Relaxed structures: Ir7Zn

One point defect at a time was put into Ir7Zn: Ir-on-Zn antisite; Zn-on-Ir antisite (next to 12 Ir); C interstitial. The perfect cell has 32 atoms. Its lattice was held, and the atoms relaxed.

A neutral Ir-on-Zn antisite in Ir7Zn (Fm-3m), 32-atom cell, relaxed in r2SCAN:
{"group": "Pm-3m", "cell": {"a": 7.672}, "sites": [["Ir", "1a", 0, 0, 0], ["Ir", "1b", 0.5, 0.5, 0.5], ["Ir", "3c", 0, 0.5, 0.5], ["Ir", "12i", 0, 0.2502, 0.2502], ["Ir", "12j", 0.2511, 0.2511, 0.5], ["Zn", "3d", 0, 0, 0.5]]}

A neutral Ir-on-Zn antisite in Ir7Zn (Fm-3m), 32-atom cell, relaxed in PBEsol:
{"group": "Pm-3m", "cell": {"a": 7.644}, "sites": [["Ir", "1a", 0, 0, 0], ["Ir", "1b", 0.5, 0.5, 0.5], ["Ir", "3c", 0, 0.5, 0.5], ["Ir", "12i", 0, 0.2502, 0.2502], ["Ir", "12j", 0.2511, 0.2511, 0.5], ["Zn", "3d", 0, 0, 0.5]]}

A neutral Ir-on-Zn antisite in Ir7Zn (Fm-3m), 32-atom cell, relaxed in r2SCAN+SOC:
{"group": "Pm-3m", "cell": {"a": 7.676}, "sites": [["Ir", "1a", 0, 0, 0], ["Ir", "1b", 0.5, 0.5, 0.5], ["Ir", "3c", 0, 0.5, 0.5], ["Ir", "12i", 0, 0.2502, 0.2502], ["Ir", "12j", 0.2511, 0.2511, 0.5], ["Zn", "3d", 0, 0, 0.5]]}

A neutral Zn-on-Ir antisite (next to 12 Ir) in Ir7Zn (Fm-3m), 32-atom cell, relaxed in r2SCAN:
{"group": "Pm-3m", "cell": {"a": 7.672}, "sites": [["Ir", "3c", 0, 0.5, 0.5], ["Ir", "12i", 0, 0.2522, 0.2522], ["Ir", "12j", 0.2494, 0.2494, 0.5], ["Zn", "1a", 0, 0, 0], ["Zn", "1b", 0.5, 0.5, 0.5], ["Zn", "3d", 0, 0, 0.5]]}

A neutral Zn-on-Ir antisite (next to 12 Ir) in Ir7Zn (Fm-3m), 32-atom cell, relaxed in PBEsol:
{"group": "Pm-3m", "cell": {"a": 7.644}, "sites": [["Ir", "3c", 0, 0.5, 0.5], ["Ir", "12i", 0, 0.252, 0.252], ["Ir", "12j", 0.2495, 0.2495, 0.5], ["Zn", "1a", 0, 0, 0], ["Zn", "1b", 0.5, 0.5, 0.5], ["Zn", "3d", 0, 0, 0.5]]}

A neutral Zn-on-Ir antisite (next to 12 Ir) in Ir7Zn (Fm-3m), 32-atom cell, relaxed in r2SCAN+SOC:
{"group": "Pm-3m", "cell": {"a": 7.676}, "sites": [["Ir", "3c", 0, 0.5, 0.5], ["Ir", "12i", 0, 0.2519, 0.2519], ["Ir", "12j", 0.2497, 0.2497, 0.5], ["Zn", "1a", 0, 0, 0], ["Zn", "1b", 0.5, 0.5, 0.5], ["Zn", "3d", 0, 0, 0.5]]}

A neutral C interstitial in Ir7Zn (Fm-3m), 32-atom cell, relaxed in r2SCAN:
{"group": "P-43m", "cell": {"a": 7.672}, "sites": [["C", "1b", 0.5, 0.5, 0.5], ["Ir", "4e", 0.2464, 0.2464, 0.7536], ["Ir", "6f", 0, 0, 0.2501], ["Ir", "6g", 0.2384, 0.5, 0.5], ["Ir", "12h", 0, 0.2483, 0.5], ["Zn", "4e", 0.2479, 0.2479, 0.2479]]}

A neutral C interstitial in Ir7Zn (Fm-3m), 32-atom cell, relaxed in PBEsol:
{"group": "P-43m", "cell": {"a": 7.644}, "sites": [["C", "1b", 0.5, 0.5, 0.5], ["Ir", "4e", 0.2468, 0.2468, 0.7532], ["Ir", "6f", 0, 0, 0.25], ["Ir", "6g", 0.2383, 0.5, 0.5], ["Ir", "12h", 0, 0.2482, 0.5], ["Zn", "4e", 0.2481, 0.2481, 0.2481]]}

A neutral C interstitial in Ir7Zn (Fm-3m), 32-atom cell, relaxed in r2SCAN+SOC:
{"group": "P-43m", "cell": {"a": 7.676}, "sites": [["C", "1b", 0.5, 0.5, 0.5], ["Ir", "4e", 0.2465, 0.2465, 0.7535], ["Ir", "6f", 0, 0, 0.25], ["Ir", "6g", 0.2382, 0.5, 0.5], ["Ir", "12h", 0, 0.2482, 0.5], ["Zn", "4e", 0.248, 0.248, 0.248]]}
